Relaxed structures: Pd2InGa

In Pd2InGa, one In atom in 8 was replaced by Si, Cd or Sn. All runs used one cell of 32 atoms, in which the atoms and the lattice relaxed.

Pd2InGa (P4/mmm), relaxed in HSE06:
{"group": "P4/mmm", "cell": {"a": 3.092, "c": 6.71}, "sites": [["Ga", "1d", 0.5, 0.5, 0.5], ["In", "1c", 0.5, 0.5, 0], ["Pd", "2g", 0, 0, 0.2803]]}

Si substituting for In in Pd2InGa (P4/mmm), 1 in 8, relaxed in r2SCAN:
{"group": "I4/mmm", "cell": {"a": 8.729, "c": 13.314}, "sites": [["Ga", "4d", 0, 0.5, 0.25], ["Ga", "4e", 0, 0, 0.2533], ["Ga", "8f", 0.25, 0.25, 0.25], ["In", "2b", 0, 0, 0.5], ["In", "4c", 0, 0.5, 0], ["In", "8h", 0.2483, 0.2483, 0], ["Pd", "16n", 0, 0.242, 0.1365], ["Pd", "16n", 0, 0.2526, 0.3595], ["Si", "2a", 0, 0, 0]]}

Si substituting for In in Pd2InGa (P4/mmm), 1 in 8, relaxed in PBEsol:
{"group": "I4/mmm", "cell": {"a": 8.692, "c": 13.213}, "sites": [["Ga", "4d", 0, 0.5, 0.25], ["Ga", "4e", 0, 0, 0.2529], ["Ga", "8f", 0.25, 0.25, 0.25], ["In", "2b", 0, 0, 0.5], ["In", "4c", 0, 0.5, 0], ["In", "8h", 0.2492, 0.2492, 0], ["Pd", "16n", 0, 0.2417, 0.1357], ["Pd", "16n", 0, 0.2525, 0.3596], ["Si", "2a", 0, 0, 0]]}

Si substituting for In in Pd2InGa (P4/mmm), 1 in 8, relaxed in HSE06:
{"group": "I4/mmm", "cell": {"a": 8.744, "c": 13.288}, "sites": [["Ga", "4d", 0, 0.5, 0.25], ["Ga", "4e", 0, 0, 0.2529], ["Ga", "8f", 0.25, 0.25, 0.25], ["In", "2b", 0, 0, 0.5], ["In", "4c", 0, 0.5, 0], ["In", "8h", 0.2482, 0.2482, 0], ["Pd", "16n", 0, 0.2421, 0.1361], ["Pd", "16n", 0, 0.2524, 0.3598], ["Si", "2a", 0, 0, 0]]}

Cd substituting for In in Pd2InGa (P4/mmm), 1 in 8, relaxed in r2SCAN:
{"group": "I4/mmm", "cell": {"a": 8.692, "c": 13.517}, "sites": [["Cd", "2a", 0, 0, 0], ["Ga", "4d", 0, 0.5, 0.25], ["Ga", "4e", 0, 0, 0.2471], ["Ga", "8f", 0.25, 0.25, 0.25], ["In", "2b", 0, 0, 0.5], ["In", "4c", 0, 0.5, 0], ["In", "8h", 0.247, 0.247, 0], ["Pd", "16n", 0, 0.2484, 0.3598], ["Pd", "16n", 0, 0.2531, 0.1416]]}

Cd substituting for In in Pd2InGa (P4/mmm), 1 in 8, relaxed in PBEsol:
{"group": "I4/mmm", "cell": {"a": 8.644, "c": 13.441}, "sites": [["Cd", "2a", 0, 0, 0], ["Ga", "4d", 0, 0.5, 0.25], ["Ga", "4e", 0, 0, 0.2471], ["Ga", "8f", 0.25, 0.25, 0.25], ["In", "2b", 0, 0, 0.5], ["In", "4c", 0, 0.5, 0], ["In", "8h", 0.2467, 0.2467, 0], ["Pd", "16n", 0, 0.2483, 0.3601], ["Pd", "16n", 0, 0.2529, 0.1414]]}

Cd substituting for In in Pd2InGa (P4/mmm), 1 in 8, relaxed in HSE06:
{"group": "I4/mmm", "cell": {"a": 8.719, "c": 13.474}, "sites": [["Cd", "2a", 0, 0, 0], ["Ga", "4d", 0, 0.5, 0.25], ["Ga", "4e", 0, 0, 0.2465], ["Ga", "8f", 0.25, 0.25, 0.25], ["In", "2b", 0, 0, 0.5], ["In", "4c", 0, 0.5, 0], ["In", "8h", 0.2469, 0.2469, 0], ["Pd", "16n", 0, 0.248, 0.3603], ["Pd", "16n", 0, 0.2539, 0.1412]]}

Sn substituting for In in Pd2InGa (P4/mmm), 1 in 8, relaxed in r2SCAN:
{"group": "I4/mmm", "cell": {"a": 8.757, "c": 13.436}, "sites": [["Ga", "4d", 0, 0.5, 0.25], ["Ga", "4e", 0, 0, 0.2514], ["Ga", "8f", 0.25, 0.25, 0.25], ["In", "2b", 0, 0, 0.5], ["In", "4c", 0, 0.5, 0], ["In", "8h", 0.2487, 0.2487, 0.5], ["Pd", "16n", 0, 0.2504, 0.3596], ["Pd", "16n", 0, 0.2504, 0.1405], ["Sn", "2a", 0, 0, 0]]}

Sn substituting for In in Pd2InGa (P4/mmm), 1 in 8, relaxed in PBEsol:
{"group": "I4/mmm", "cell": {"a": 8.715, "c": 13.352}, "sites": [["Ga", "4d", 0, 0.5, 0.25], ["Ga", "4e", 0, 0, 0.251], ["Ga", "8f", 0.25, 0.25, 0.25], ["In", "2b", 0, 0, 0.5], ["In", "4c", 0, 0.5, 0], ["In", "8h", 0.2485, 0.2485, 0.5], ["Pd", "16n", 0, 0.2503, 0.3596], ["Pd", "16n", 0, 0.2505, 0.14], ["Sn", "2a", 0, 0, 0]]}

Sn substituting for In in Pd2InGa (P4/mmm), 1 in 8, relaxed in HSE06:
{"group": "I4/mmm", "cell": {"a": 8.773, "c": 13.401}, "sites": [["Ga", "4d", 0, 0.5, 0.25], ["Ga", "4e", 0, 0, 0.2518], ["Ga", "8f", 0.25, 0.25, 0.25], ["In", "2b", 0, 0, 0.5], ["In", "4c", 0, 0.5, 0], ["In", "8h", 0.2488, 0.2488, 0.5], ["Pd", "16n", 0, 0.2497, 0.1399], ["Pd", "16n", 0, 0.2505, 0.3599], ["Sn", "2a", 0, 0, 0]]}
